Computed properties of NaLiTa2O6 (Amm2)

This crystal was modelled from KLiTa2O6 (Amm2; itself made from KNbO3 by substitution) by replacing K by Na.

Method
We optimised the atoms and lattice with plane-wave PBE in VASP, keeping the symmetry. We then ran the hybrid HSE06@PBE (GPAW) on the result. For comparison we relaxed it with the machine-learned potential SevenNet-0.

Computing times, on virtual CPUs of a shared server
Method | k-points | One run
PBE (VASP) | 3×7×7 | not given
HSE06@PBE (GPAW) | 2×4×4 | 5.8 min on 2 CPUs
SevenNet-0 | n/a | 1 s on 1 CPU
One run is the wall time to compute the 10-atom cell from scratch, at fixed geometry with those k-points, plus any analysis of its bands, orbitals and charges, which differs between methods.

A machine-learned potential finds that this structure, once disturbed, distorts and gains at least 44 meV per atom.

Structure
The crystal is orthorhombic, Amm2 (No. 38), with a = 7.902 Å, b = 5.581 Å, c = 5.724 Å. Its sites are Li 2a (0, 0, 0.397); O 8f (0.248, 0.242, 0.298), 2a (0, 0, 0.058), 2b (1/2, 0, 0.046); Na 2b (1/2, 0, 0.490); Ta 4c (0.249, 0, 0.016). Na has 7 O at 2.54 to 2.81 Å; Ta has 6 O at 1.91 to 2.10 Å.

Properties
Method | Band gap (eV) | Formation energy (eV/atom) | Volume per atom (Å³) | Harmonic-mean electron mass (m_e)
PBE | 2.58 | −2.642 | 12.62 | 0.488
HSE06@PBE | 4.35 | n/a | n/a | n/a
SevenNet-0 | n/a | −2.660 | 12.63 | n/a

In PBE the gap is indirect; the valence edge is mainly O p; the conduction edge is mainly Ta d.

Stability
At 0 K, SevenNet-0 finds it unstable, with imaginary vibration at the zone centre (down to 179i cm⁻¹).